Relaxed structures: Al2Si4O11

A uniaxial stress strained Al2Si4O11 along [010]. Positive strain is tensile. The atoms and the rest of the lattice relaxed, so that the only stress is the imposed one.

Al2Si4O11 (P-1), -1.5% uniaxial strain along [010], relaxed in r2SCAN+D3(BJ):
{"group": "P-1", "cell": {"a": 5.109, "b": 5.183, "c": 9.411, "alpha": 79.0, "beta": 85.58, "gamma": 61.85}, "sites": [["Al", "2i", 0.1872, 0.1902, 0.0001], ["O", "1a", 0, 0, 0], ["O", "2i", 0.0723, 0.449, 0.1258], ["O", "2i", 0.1831, 0.3949, 0.6322], ["O", "2i", 0.2728, 0.0616, 0.3674], ["O", "2i", 0.3607, 0.5339, 0.323], ["O", "2i", 0.4914, 0.1116, 0.8743], ["Si", "2i", 0.1344, 0.4116, 0.2984], ["Si", "2i", 0.4862, 0.7705, 0.2973]]}

Al2Si4O11 (P-1), -1.5% uniaxial strain along [010], relaxed in rVV10:
{"group": "P-1", "cell": {"a": 5.158, "b": 5.234, "c": 9.498, "alpha": 79.08, "beta": 85.44, "gamma": 61.96}, "sites": [["Al", "2i", 0.1868, 0.1898, 0.0001], ["O", "1a", 0, 0, 0], ["O", "2i", 0.0749, 0.4483, 0.1257], ["O", "2i", 0.1827, 0.3946, 0.6318], ["O", "2i", 0.2719, 0.0606, 0.3679], ["O", "2i", 0.3631, 0.5305, 0.3249], ["O", "2i", 0.491, 0.1142, 0.8744], ["Si", "2i", 0.1354, 0.4105, 0.2987], ["Si", "2i", 0.4868, 0.7691, 0.2977]]}

Al2Si4O11 (P-1), -1.5% uniaxial strain along [010], relaxed in HSE06+D3(BJ):
{"group": "P-1", "cell": {"a": 5.092, "b": 5.169, "c": 9.426, "alpha": 78.91, "beta": 85.3, "gamma": 61.89}, "sites": [["Al", "2i", 0.1872, 0.1902, 0.0001], ["O", "1a", 0, 0, 0], ["O", "2i", 0.0705, 0.4491, 0.1254], ["O", "2i", 0.186, 0.3938, 0.6332], ["O", "2i", 0.2684, 0.0616, 0.3664], ["O", "2i", 0.3595, 0.5327, 0.3215], ["O", "2i", 0.4926, 0.1106, 0.8747], ["Si", "2i", 0.1319, 0.4116, 0.2973], ["Si", "2i", 0.4838, 0.7708, 0.2963]]}

Al2Si4O11 (P-1), -0.75% uniaxial strain along [010], relaxed in r2SCAN+D3(BJ):
{"group": "P-1", "cell": {"a": 5.148, "b": 5.182, "c": 9.399, "alpha": 79.13, "beta": 85.72, "gamma": 61.62}, "sites": [["Al", "2i", 0.1872, 0.189, 0], ["O", "1a", 0, 0, 0], ["O", "2i", 0.074, 0.449, 0.1256], ["O", "2i", 0.1825, 0.3978, 0.6325], ["O", "2i", 0.2773, 0.0617, 0.3675], ["O", "2i", 0.3577, 0.5373, 0.3233], ["O", "2i", 0.4905, 0.1139, 0.8748], ["Si", "2i", 0.1355, 0.4124, 0.2984], ["Si", "2i", 0.4877, 0.7692, 0.2972]]}

Al2Si4O11 (P-1), -0.75% uniaxial strain along [010], relaxed in rVV10:
{"group": "P-1", "cell": {"a": 5.197, "b": 5.232, "c": 9.486, "alpha": 79.22, "beta": 85.6, "gamma": 61.72}, "sites": [["Al", "2i", 0.1868, 0.1886, 0], ["O", "1a", 0, 0, 0], ["O", "2i", 0.0766, 0.4484, 0.1255], ["O", "2i", 0.1818, 0.3975, 0.6322], ["O", "2i", 0.2767, 0.0607, 0.3679], ["O", "2i", 0.3604, 0.5339, 0.3252], ["O", "2i", 0.4899, 0.1164, 0.8749], ["Si", "2i", 0.1367, 0.4112, 0.2987], ["Si", "2i", 0.4886, 0.7679, 0.2975]]}

Al2Si4O11 (P-1), -0.75% uniaxial strain along [010], relaxed in HSE06+D3(BJ):
{"group": "P-1", "cell": {"a": 5.131, "b": 5.168, "c": 9.416, "alpha": 79.03, "beta": 85.45, "gamma": 61.65}, "sites": [["Al", "2i", 0.1872, 0.189, 0], ["O", "1a", 0, 0, 0], ["O", "2i", 0.0723, 0.4491, 0.1252], ["O", "2i", 0.1851, 0.3968, 0.6336], ["O", "2i", 0.2733, 0.0616, 0.3664], ["O", "2i", 0.3568, 0.536, 0.3218], ["O", "2i", 0.4915, 0.113, 0.8751], ["Si", "2i", 0.1332, 0.4122, 0.2972], ["Si", "2i", 0.4856, 0.7694, 0.2962]]}

Al2Si4O11 (P-1), +0.75% uniaxial strain along [010], relaxed in r2SCAN+D3(BJ):
{"group": "P-1", "cell": {"a": 5.178, "b": 5.225, "c": 9.376, "alpha": 85.91, "beta": 79.32, "gamma": 61.13}, "sites": [["Al", "2i", 0.1866, 0.1873, 0.9997], ["O", "1a", 0, 0, 0], ["O", "2i", 0.0611, 0.2858, 0.3678], ["O", "2i", 0.1188, 0.4887, 0.8756], ["O", "2i", 0.4039, 0.1812, 0.6333], ["O", "2i", 0.4488, 0.077, 0.1254], ["O", "2i", 0.457, 0.6475, 0.6763], ["Si", "2i", 0.234, 0.5092, 0.703], ["Si", "2i", 0.4134, 0.1375, 0.2984]]}

Al2Si4O11 (P-1), +0.75% uniaxial strain along [010], relaxed in rVV10:
{"group": "P-1", "cell": {"a": 5.226, "b": 5.275, "c": 9.465, "alpha": 85.8, "beta": 79.42, "gamma": 61.25}, "sites": [["Al", "2i", 0.1862, 0.187, 0.9997], ["O", "1a", 0, 0, 0], ["O", "2i", 0.0601, 0.2849, 0.3682], ["O", "2i", 0.1208, 0.4881, 0.8757], ["O", "2i", 0.4034, 0.1807, 0.6328], ["O", "2i", 0.4482, 0.0789, 0.1253], ["O", "2i", 0.4604, 0.6448, 0.6747], ["Si", "2i", 0.2353, 0.5083, 0.7027], ["Si", "2i", 0.4122, 0.1384, 0.2987]]}

Al2Si4O11 (P-1), +0.75% uniaxial strain along [010], relaxed in HSE06+D3(BJ):
{"group": "P-1", "cell": {"a": 5.163, "b": 5.209, "c": 9.394, "alpha": 85.67, "beta": 79.24, "gamma": 61.17}, "sites": [["Al", "2i", 0.1866, 0.1873, 0.9997], ["O", "1a", 0, 0, 0], ["O", "2i", 0.0612, 0.2822, 0.3666], ["O", "2i", 0.1178, 0.4897, 0.876], ["O", "2i", 0.4028, 0.1838, 0.6344], ["O", "2i", 0.4489, 0.0754, 0.1249], ["O", "2i", 0.4579, 0.6486, 0.6778], ["Si", "2i", 0.2337, 0.5112, 0.7041], ["Si", "2i", 0.4134, 0.1353, 0.2972]]}

Al2Si4O11 (P-1), +1.5% uniaxial strain along [010], relaxed in r2SCAN+D3(BJ):
{"group": "P-1", "cell": {"a": 5.174, "b": 5.264, "c": 9.365, "alpha": 85.99, "beta": 79.38, "gamma": 60.89}, "sites": [["Al", "2i", 0.1854, 0.1875, 0.9996], ["O", "1a", 0, 0, 0], ["O", "2i", 0.0601, 0.2898, 0.368], ["O", "2i", 0.1212, 0.4877, 0.876], ["O", "2i", 0.4071, 0.1804, 0.6336], ["O", "2i", 0.4485, 0.0782, 0.1253], ["O", "2i", 0.4551, 0.6495, 0.6762], ["Si", "2i", 0.2362, 0.5076, 0.7031], ["Si", "2i", 0.4134, 0.1384, 0.2985]]}

Al2Si4O11 (P-1), +1.5% uniaxial strain along [010], relaxed in rVV10:
{"group": "P-1", "cell": {"a": 5.223, "b": 5.315, "c": 9.452, "alpha": 85.87, "beta": 79.43, "gamma": 61.0}, "sites": [["Al", "2i", 0.185, 0.1871, 0.9996], ["O", "1a", 0, 0, 0], ["O", "2i", 0.0587, 0.289, 0.3684], ["O", "2i", 0.1233, 0.4871, 0.8761], ["O", "2i", 0.4072, 0.1798, 0.6331], ["O", "2i", 0.4478, 0.0801, 0.1252], ["O", "2i", 0.4588, 0.6469, 0.6745], ["Si", "2i", 0.2378, 0.5067, 0.7027], ["Si", "2i", 0.4119, 0.1394, 0.2988]]}

Al2Si4O11 (P-1), +1.5% uniaxial strain along [010], relaxed in HSE06+D3(BJ):
{"group": "P-1", "cell": {"a": 5.159, "b": 5.247, "c": 9.384, "alpha": 85.75, "beta": 79.31, "gamma": 60.93}, "sites": [["Al", "2i", 0.1854, 0.1874, 0.9996], ["O", "1a", 0, 0, 0], ["O", "2i", 0.0603, 0.2863, 0.3667], ["O", "2i", 0.1204, 0.4887, 0.8764], ["O", "2i", 0.4061, 0.1829, 0.6348], ["O", "2i", 0.4487, 0.0768, 0.1248], ["O", "2i", 0.4559, 0.6506, 0.6777], ["Si", "2i", 0.2358, 0.5096, 0.7042], ["Si", "2i", 0.4135, 0.1363, 0.2972]]}

Al2Si4O11 (P-1), +1.5% uniaxial strain along [010], other dimensions held, relaxed in r2SCAN+D3(BJ):
{"group": "P-1", "cell": {"a": 5.198, "b": 5.264, "c": 9.389, "alpha": 85.76, "beta": 79.24, "gamma": 61.02}, "sites": [["Al", "2i", 0.1857, 0.187, 0.9998], ["O", "1a", 0, 0, 0], ["O", "2i", 0.0627, 0.2912, 0.3666], ["O", "2i", 0.1205, 0.4883, 0.8763], ["O", "2i", 0.409, 0.1827, 0.6346], ["O", "2i", 0.4485, 0.6561, 0.6769], ["O", "2i", 0.4487, 0.0783, 0.1247], ["Si", "2i", 0.234, 0.5097, 0.7037], ["Si", "2i", 0.4147, 0.1368, 0.2976]]}

Al2Si4O11 (P-1), +1.5% uniaxial strain along [010], other dimensions held, relaxed in rVV10:
{"group": "P-1", "cell": {"a": 5.248, "b": 5.315, "c": 9.476, "alpha": 85.64, "beta": 79.29, "gamma": 61.12}, "sites": [["Al", "2i", 0.1853, 0.1866, 0.9997], ["O", "1a", 0, 0, 0], ["O", "2i", 0.0612, 0.2903, 0.3672], ["O", "2i", 0.1225, 0.4877, 0.8763], ["O", "2i", 0.409, 0.1822, 0.634], ["O", "2i", 0.4479, 0.0801, 0.1247], ["O", "2i", 0.4524, 0.6534, 0.6752], ["Si", "2i", 0.2356, 0.5089, 0.7033], ["Si", "2i", 0.4131, 0.1378, 0.298]]}

Al2Si4O11 (P-1), +1.5% uniaxial strain along [010], other dimensions held, relaxed in HSE06+D3(BJ):
{"group": "P-1", "cell": {"a": 5.183, "b": 5.247, "c": 9.405, "alpha": 85.51, "beta": 79.13, "gamma": 61.05}, "sites": [["Al", "2i", 0.1856, 0.187, 0.9997], ["O", "1a", 0, 0, 0], ["O", "2i", 0.0622, 0.2876, 0.3655], ["O", "2i", 0.12, 0.4893, 0.8767], ["O", "2i", 0.4086, 0.1853, 0.6357], ["O", "2i", 0.4487, 0.0768, 0.1242], ["O", "2i", 0.4499, 0.6573, 0.6783], ["Si", "2i", 0.2342, 0.5118, 0.7048], ["Si", "2i", 0.4143, 0.1346, 0.2964]]}
